Relaxed structures: KInGe2O6

In KInGe2O6, a fraction x of the Ge atoms was replaced by Si. Every composition used one cell of 20 atoms with 4 of these sites, and the atoms and the lattice relaxed.

KInGe2O6 (C2/c), relaxed in LDA (VASP):
{"group": "C2/c", "cell": {"a": 10.269, "b": 9.393, "c": 5.58, "beta": 105.11}, "sites": [["Ge", "8f", 0.2147, 0.0903, 0.2882], ["In", "4e", 0, 0.3976, 0.25], ["K", "4e", 0, 0.1881, 0.75], ["O", "8f", 0.1093, 0.4265, 0.6322], ["O", "8f", 0.1467, 0.0176, 0.5217], ["O", "8f", 0.1528, 0.2588, 0.2096]]}

K2In2SiGe3O12 (P1), relaxed in PBEsol (our DFT code):
20
Lattice="5.118 -4.7225 0.0097 5.1615 4.7702 0.0213 -1.4562 -0.0002 5.3869" pbc="T T T"
O 1.559 -0.064 0.174
O 6.068 0.69 0.717
Ge 7.768 0.898 1.14
O 6.34 -2.407 1.265
In 4.764 -0.977 1.358
K 4.826 2.984 1.356
O 3.103 -2.28 1.571
Si 1.787 0.838 1.567
O 3.381 0.72 1.972
O 8.097 -0.144 2.573
O 0.859 0.154 2.767
O 5.335 -0.623 3.402
Ge 7.036 -0.806 3.835
O 5.613 2.383 3.891
K 4.102 -2.939 4.039
In 4.005 1.011 4.033
Ge 1.062 -0.824 4.261
O 2.391 2.33 4.316
O 2.769 -0.71 4.681
O 7.366 0.238 5.258

K2In2SiGe3O12 (P1), relaxed in HSE06 (our DFT code):
20
Lattice="5.1166 -4.7369 0.0102 5.1611 4.7858 0.0244 -1.454 0.0011 5.3966" pbc="T T T"
O 1.585 -0.05 0.18
O 6.083 0.679 0.709
Ge 7.767 0.894 1.144
O 6.324 -2.437 1.286
In 4.766 -0.979 1.362
K 4.826 2.991 1.36
O 3.135 -2.318 1.55
Si 1.789 0.837 1.575
O 3.371 0.714 1.99
O 8.065 -0.127 2.579
O 0.883 0.142 2.776
O 5.35 -0.613 3.396
Ge 7.035 -0.805 3.843
O 5.583 2.428 3.927
In 4.01 1.012 4.043
K 4.094 -2.944 4.05
Ge 1.062 -0.814 4.273
O 2.421 2.363 4.298
O 2.754 -0.695 4.705
O 7.333 0.221 5.268

KInSiGeO6 (C2), relaxed in PBEsol (our DFT code):
{"group": "C2", "cell": {"a": 10.193, "b": 9.464, "c": 5.528, "beta": 104.75}, "sites": [["Ge", "4c", 0.2155, 0.913, 0.5409], ["In", "2a", 0, 0.3929, 0], ["In", "2b", 0, 0.6047, 0.5], ["K", "2a", 0, 0.8122, 0], ["K", "2b", 0, 0.1869, 0.5], ["O", "4c", 0.1065, 0.4268, 0.3812], ["O", "4c", 0.1188, 0.5714, 0.8859], ["O", "4c", 0.1496, 0.7477, 0.4556], ["O", "4c", 0.1534, 0.9901, 0.7839], ["O", "4c", 0.1544, 0.0195, 0.2668], ["O", "4c", 0.1544, 0.245, 0.9785], ["Si", "4c", 0.2149, 0.0881, 0.0406]]}

KInSiGeO6 (C2), relaxed in LDA (VASP):
{"group": "C2", "cell": {"a": 10.089, "b": 9.36, "c": 5.476, "beta": 104.64}, "sites": [["Ge", "4c", 0.2148, 0.9123, 0.5383], ["In", "2a", 0, 0.3943, 0], ["In", "2b", 0, 0.6037, 0.5], ["K", "2a", 0, 0.812, 0], ["K", "2b", 0, 0.1872, 0.5], ["O", "4c", 0.1068, 0.4261, 0.3829], ["O", "4c", 0.1186, 0.572, 0.8872], ["O", "4c", 0.1501, 0.7456, 0.4531], ["O", "4c", 0.1522, 0.9893, 0.7819], ["O", "4c", 0.153, 0.0201, 0.2655], ["O", "4c", 0.1544, 0.2472, 0.9752], ["Si", "4c", 0.2141, 0.0888, 0.038]]}

KInSiGeO6 (C2), relaxed in HSE06 (our DFT code):
{"group": "C2", "cell": {"a": 10.197, "b": 9.489, "c": 5.535, "beta": 104.71}, "sites": [["Ge", "4c", 0.2156, 0.9137, 0.5413], ["In", "2a", 0, 0.3924, 0], ["In", "2b", 0, 0.6043, 0.5], ["K", "2a", 0, 0.8119, 0], ["K", "2b", 0, 0.1872, 0.5], ["O", "4c", 0.1076, 0.4282, 0.3784], ["O", "4c", 0.1195, 0.5704, 0.8838], ["O", "4c", 0.1475, 0.7507, 0.461], ["O", "4c", 0.1531, 0.2423, 0.9815], ["O", "4c", 0.1561, 0.9914, 0.7843], ["O", "4c", 0.1569, 0.0178, 0.2672], ["Si", "4c", 0.2152, 0.0874, 0.0411]]}

K2In2Si3GeO12 (P1), relaxed in PBEsol (our DFT code):
20
Lattice="5.0634 -4.7487 0.0469 5.0263 4.708 0.0367 -1.4014 0 5.2747" pbc="T T T"
O 1.501 -0.212 0.125
O 6.034 0.68 0.778
O 6.336 -2.338 1.116
Si 7.626 0.753 1.183
In 4.708 -1.027 1.362
K 4.658 2.94 1.369
O 3.208 -2.509 1.473
Ge 1.765 0.839 1.557
O 3.462 0.652 1.981
O 7.78 -0.142 2.586
O 0.768 0.14 2.851
O 5.325 -0.749 3.423
Si 6.917 -0.859 3.818
O 5.61 2.4 3.84
K 3.912 -2.973 4.015
In 4.035 0.998 4.02
O 2.457 2.432 4.071
Si 1.054 -0.821 4.191
O 2.639 -0.647 4.6
O 7.087 0.037 5.224

K2In2Si3GeO12 (P1), relaxed in HSE06 (our DFT code):
20
Lattice="5.069 -4.758 0.0489 5.0294 4.7146 0.0362 -1.402 -0.001 5.2809" pbc="T T T"
O 1.528 -0.199 0.125
O 6.048 0.669 0.766
O 6.309 -2.375 1.149
Si 7.629 0.749 1.179
In 4.709 -1.032 1.365
K 4.66 2.943 1.371
O 3.219 -2.531 1.459
Ge 1.769 0.828 1.561
O 3.45 0.639 1.997
O 7.769 -0.133 2.584
O 0.8 0.123 2.857
O 5.342 -0.739 3.416
Si 6.923 -0.852 3.819
O 5.597 2.42 3.863
K 3.928 -2.981 4.018
In 4.036 1.002 4.025
O 2.475 2.463 4.061
Si 1.061 -0.822 4.199
O 2.634 -0.645 4.618
O 7.076 0.03 5.227

KInSi2O6 (C2/c), relaxed in PBEsol (our DFT code):
{"group": "C2/c", "cell": {"a": 10.011, "b": 9.43, "c": 5.401, "beta": 104.19}, "sites": [["In", "4e", 0, 0.392, 0.25], ["K", "4e", 0, 0.1868, 0.75], ["O", "8f", 0.1158, 0.4278, 0.6378], ["O", "8f", 0.1512, 0.2404, 0.2226], ["O", "8f", 0.1598, 0.0128, 0.5254], ["Si", "8f", 0.2154, 0.0853, 0.2886]]}

KInSi2O6 (C2/c), relaxed in HSE06 (our DFT code):
{"group": "C2/c", "cell": {"a": 10.025, "b": 9.441, "c": 5.403, "beta": 104.17}, "sites": [["In", "4e", 0, 0.3914, 0.25], ["K", "4e", 0, 0.1864, 0.75], ["O", "8f", 0.1163, 0.4286, 0.6357], ["O", "8f", 0.1502, 0.238, 0.2256], ["O", "8f", 0.1622, 0.0118, 0.5258], ["Si", "8f", 0.216, 0.0847, 0.2891]]}
